Relaxed structures: TaNb3Ru4

Films of TaNb3Ru4 with (110) faces were cut to different thicknesses. Each has the bulk's composition, and bare surfaces. The in-plane lattice was held at the bulk's, and all atoms relaxed.

TaNb3Ru4 (P4/mmm), relaxed in PBEsol:
{"group": "P4/mmm", "cell": {"a": 3.028, "c": 13.566}, "sites": [["Nb", "1b", 0, 0, 0.5], ["Nb", "2g", 0, 0, 0.2502], ["Ru", "2h", 0.5, 0.5, 0.1166], ["Ru", "2h", 0.5, 0.5, 0.3829], ["Ta", "1a", 0, 0, 0]]}

The (110) surface of TaNb3Ru4 (P4/mmm), 4.3 Å film, relaxed in r2SCAN:
16
Lattice="13.6533 0 0 0 4.3102 0 0 0 15.141" pbc="T T F"
Ta 0 2.155 6.48
Nb 3.389 2.155 6.469
Nb 6.827 2.155 6.512
Nb 10.265 2.155 6.469
Ru 1.655 0 6.65
Ru 5.055 0 6.68
Ru 8.599 0 6.68
Ru 11.998 0 6.65
Ru 1.655 2.155 8.491
Ru 5.055 2.155 8.461
Ru 8.599 2.155 8.461
Ru 11.998 2.155 8.491
Nb 6.827 0 8.629
Ta 0 0 8.661
Nb 3.389 0 8.672
Nb 10.265 0 8.672

The (110) surface of TaNb3Ru4 (P4/mmm), 4.3 Å film, relaxed in PBEsol:
16
Lattice="13.5657 0 0 0 4.2821 0 0 0 15.141" pbc="T T F"
Ta 0 2.141 6.485
Nb 3.37 2.141 6.482
Nb 6.783 2.141 6.524
Nb 10.196 2.141 6.482
Ru 1.65 0 6.653
Ru 5.028 0 6.679
Ru 8.537 0 6.679
Ru 11.915 0 6.653
Ru 1.65 2.141 8.488
Ru 5.028 2.141 8.462
Ru 8.537 2.141 8.462
Ru 11.915 2.141 8.488
Nb 6.783 0 8.617
Ta 0 0 8.656
Nb 3.37 0 8.659
Nb 10.196 0 8.659

The (110) surface of TaNb3Ru4 (P4/mmm), 6.4 Å film, relaxed in r2SCAN:
24
Lattice="13.6533 0 0 0 4.3102 0 0 0 17.282" pbc="T T F"
Ta 0 2.155 6.415
Nb 6.827 2.155 6.362
Ru 1.599 0 6.59
Ru 5.211 0 6.602
Ru 8.443 0 6.602
Ru 12.055 0 6.59
Nb 3.426 2.155 6.704
Nb 10.227 2.155 6.704
Ta 0 0 8.641
Nb 3.417 0 8.641
Nb 6.827 0 8.641
Nb 10.236 0 8.641
Ru 1.506 2.155 8.641
Ru 5.334 2.155 8.641
Ru 8.32 2.155 8.641
Ru 12.147 2.155 8.641
Nb 3.426 2.155 10.578
Nb 10.227 2.155 10.578
Ru 1.599 0 10.692
Ru 5.211 0 10.68
Ru 8.443 0 10.68
Ru 12.055 0 10.692
Ta 0 2.155 10.867
Nb 6.827 2.155 10.92

The (110) surface of TaNb3Ru4 (P4/mmm), 6.4 Å film, relaxed in PBEsol:
24
Lattice="13.5657 0 0 0 4.2821 0 0 0 17.282" pbc="T T F"
Ta 0 2.141 6.421
Nb 6.783 2.141 6.381
Ru 1.599 0 6.601
Ru 5.172 0 6.615
Ru 8.393 0 6.615
Ru 11.967 0 6.601
Nb 3.396 2.141 6.695
Nb 10.169 2.141 6.695
Ta 0 0 8.641
Nb 3.398 0 8.641
Nb 6.783 0 8.641
Nb 10.167 0 8.641
Ru 1.509 2.141 8.641
Ru 5.29 2.141 8.641
Ru 8.275 2.141 8.641
Ru 12.057 2.141 8.641
Nb 3.396 2.141 10.587
Nb 10.169 2.141 10.587
Ru 1.599 0 10.681
Ru 5.172 0 10.667
Ru 8.393 0 10.667
Ru 11.967 0 10.681
Ta 0 2.141 10.861
Nb 6.783 2.141 10.901

The (110) surface of TaNb3Ru4 (P4/mmm), 8.6 Å film, relaxed in r2SCAN:
32
Lattice="13.6533 0 0 0 4.3102 0 0 0 19.423" pbc="T T F"
Nb 6.827 2.155 6.31
Ta 0 2.155 6.373
Ru 1.622 0 6.59
Ru 5.185 0 6.601
Ru 8.468 0 6.601
Ru 12.031 0 6.59
Nb 3.427 2.155 6.756
Nb 10.227 2.155 6.756
Ta 0 0 8.566
Nb 6.827 0 8.558
Ru 1.511 2.155 8.629
Ru 5.327 2.155 8.628
Ru 8.327 2.155 8.628
Ru 12.143 2.155 8.629
Nb 3.416 0 8.767
Nb 10.237 0 8.767
Nb 3.416 2.155 10.656
Nb 10.237 2.155 10.656
Ru 1.511 0 10.794
Ru 5.327 0 10.795
Ru 8.327 0 10.795
Ru 12.143 0 10.794
Ta 0 2.155 10.857
Nb 6.827 2.155 10.865
Nb 3.427 0 12.667
Nb 10.227 0 12.667
Ru 1.622 2.155 12.833
Ru 5.185 2.155 12.822
Ru 8.468 2.155 12.822
Ru 12.031 2.155 12.833
Ta 0 0 13.05
Nb 6.827 0 13.113

The (110) surface of TaNb3Ru4 (P4/mmm), 8.6 Å film, relaxed in PBEsol:
32
Lattice="13.5657 0 0 0 4.2821 0 0 0 19.423" pbc="T T F"
Nb 6.783 2.141 6.336
Ta 0 2.141 6.387
Ru 1.62 0 6.604
Ru 5.15 0 6.617
Ru 8.415 0 6.617
Ru 11.946 0 6.604
Nb 3.399 2.141 6.753
Nb 10.166 2.141 6.753
Ta 0 0 8.574
Nb 6.783 0 8.567
Ru 1.513 2.141 8.636
Ru 5.283 2.141 8.635
Ru 8.283 2.141 8.635
Ru 12.053 2.141 8.636
Nb 3.397 0 8.76
Nb 10.169 0 8.76
Nb 3.397 2.141 10.663
Nb 10.169 2.141 10.663
Ru 1.513 0 10.787
Ru 5.283 0 10.788
Ru 8.283 0 10.788
Ru 12.053 0 10.787
Ta 0 2.141 10.849
Nb 6.783 2.141 10.856
Nb 3.399 0 12.67
Nb 10.166 0 12.67
Ru 1.62 2.141 12.819
Ru 5.15 2.141 12.806
Ru 8.415 2.141 12.806
Ru 11.946 2.141 12.819
Ta 0 0 13.036
Nb 6.783 0 13.087

The (110) surface of TaNb3Ru4 (P4/mmm), 10.7 Å film, relaxed in r2SCAN:
40
Lattice="13.6533 0 0 0 4.3102 0 0 0 21.5641" pbc="T T F"
Nb 6.827 2.155 6.287
Ta 0 2.155 6.358
Ru 1.639 0 6.603
Ru 5.156 0 6.613
Ru 8.497 0 6.613
Ru 12.014 0 6.603
Nb 3.418 2.155 6.713
Nb 10.235 2.155 6.713
Ta 0 0 8.545
Nb 6.827 0 8.521
Ru 1.528 2.155 8.619
Ru 5.307 2.155 8.61
Ru 8.346 2.155 8.61
Ru 12.125 2.155 8.619
Nb 3.418 0 8.821
Nb 10.235 0 8.821
Ru 1.516 0 10.782
Ru 5.317 0 10.782
Ru 8.337 0 10.782
Ru 12.137 0 10.782
Ta 0 2.155 10.782
Nb 3.42 2.155 10.782
Nb 6.827 2.155 10.782
Nb 10.234 2.155 10.782
Nb 3.418 0 12.743
Nb 10.235 0 12.743
Ru 1.528 2.155 12.945
Ru 12.125 2.155 12.945
Ta 0 0 13.019
Nb 6.827 0 13.043
Ru 5.307 2.155 12.954
Ru 8.346 2.155 12.954
Nb 3.418 2.155 14.851
Nb 10.235 2.155 14.851
Ru 1.639 0 14.961
Ru 5.156 0 14.951
Ru 8.497 0 14.951
Ru 12.014 0 14.961
Ta 0 2.155 15.206
Nb 6.827 2.155 15.277

The (110) surface of TaNb3Ru4 (P4/mmm), 10.7 Å film, relaxed in PBEsol:
40
Lattice="13.5657 0 0 0 4.2821 0 0 0 21.5641" pbc="T T F"
Nb 6.783 2.141 6.32
Ta 0 2.141 6.378
Ru 1.637 0 6.622
Ru 5.127 0 6.634
Ru 8.439 0 6.634
Ru 11.929 0 6.622
Nb 3.39 2.141 6.727
Nb 10.175 2.141 6.727
Nb 6.783 0 8.535
Ta 0 0 8.556
Ru 1.529 2.141 8.631
Ru 5.266 2.141 8.625
Ru 8.299 2.141 8.625
Ru 12.037 2.141 8.631
Nb 3.398 0 8.813
Nb 10.167 0 8.813
Ru 1.52 0 10.782
Ru 5.273 0 10.782
Ru 8.293 0 10.782
Ru 12.046 0 10.782
Ta 0 2.141 10.782
Nb 3.398 2.141 10.782
Nb 6.783 2.141 10.782
Nb 10.167 2.141 10.782
Nb 3.398 0 12.751
Nb 10.167 0 12.751
Ru 1.529 2.141 12.933
Ru 5.266 2.141 12.94
Ru 8.299 2.141 12.94
Ru 12.037 2.141 12.933
Ta 0 0 13.008
Nb 6.783 0 13.029
Nb 3.39 2.141 14.837
Nb 10.175 2.141 14.837
Ru 1.637 0 14.942
Ru 5.127 0 14.93
Ru 8.439 0 14.93
Ru 11.929 0 14.942
Ta 0 2.141 15.187
Nb 6.783 2.141 15.244
